Relaxed structures: KO3Br

In KO3Br, every O atom was replaced by S or Se. Each began in the structure of KO3Br, and the atoms and the lattice relaxed within its symmetry.

KO3Br (R3m), relaxed in PBEsol+D3(BJ) (GPAW):
{"group": "R3m", "cell": {"a": 5.856, "c": 7.961}, "sites": [["Br", "3a", 0, 0, 0.4924], ["K", "3a", 0, 0, 0.9782], ["O", "9b", 0.1812, 0.3624, 0.2482]]}

KS3Br (R3m), unstable to distortion according to a learned potential, relaxed in r2SCAN (VASP):
{"group": "R3m", "cell": {"a": 7.531, "c": 9.912}, "sites": [["Br", "3a", 0, 0, 0.6098], ["K", "3a", 0, 0, 0.9241], ["S", "9b", 0.0928, 0.1856, 0.227]]}

KS3Br (R3m), unstable to distortion according to a learned potential, relaxed in PBEsol (VASP):
{"group": "R3m", "cell": {"a": 7.321, "c": 9.739}, "sites": [["Br", "3a", 0, 0, 0.6049], ["K", "3a", 0, 0, 0.9251], ["S", "9b", 0.0963, 0.1927, 0.2283]]}

KS3Br (R3m), unstable to distortion according to a learned potential, relaxed in PBEsol+D3(BJ) (GPAW):
{"group": "R3m", "cell": {"a": 7.146, "c": 9.446}, "sites": [["Br", "3a", 0, 0, 0.5995], ["K", "3a", 0, 0, 0.9242], ["S", "9b", 0.0993, 0.1987, 0.2304]]}

KS3Br (R3m), unstable to distortion according to a learned potential, relaxed in PBE (CP2K):
{"group": "R3m", "cell": {"a": 7.596, "c": 10.104}, "sites": [["Br", "3a", 0, 0, 0.6124], ["K", "3a", 0, 0, 0.925], ["S", "9b", 0.0936, 0.1872, 0.2259]]}

KSe3Br (R3m), unstable to distortion according to a learned potential, relaxed in PBEsol (VASP):
{"group": "R3m", "cell": {"a": 7.608, "c": 9.857}, "sites": [["Br", "3a", 0, 0, 0.6025], ["K", "3a", 0, 0, 0.9222], ["Se", "9b", 0.1064, 0.2127, 0.2301]]}

KSe3Br (R3m), unstable to distortion according to a learned potential, relaxed in PBEsol+D3(BJ) (GPAW):
{"group": "R3m", "cell": {"a": 7.452, "c": 9.557}, "sites": [["Br", "3a", 0, 0, 0.5998], ["K", "3a", 0, 0, 0.9215], ["Se", "9b", 0.1085, 0.217, 0.2313]]}

KSe3Br (R3m), unstable to distortion according to a learned potential, relaxed in PBE (CP2K):
{"group": "R3m", "cell": {"a": 7.862, "c": 10.247}, "sites": [["Br", "3a", 0, 0, 0.6111], ["K", "3a", 0, 0, 0.9234], ["Se", "9b", 0.104, 0.2079, 0.2268]]}
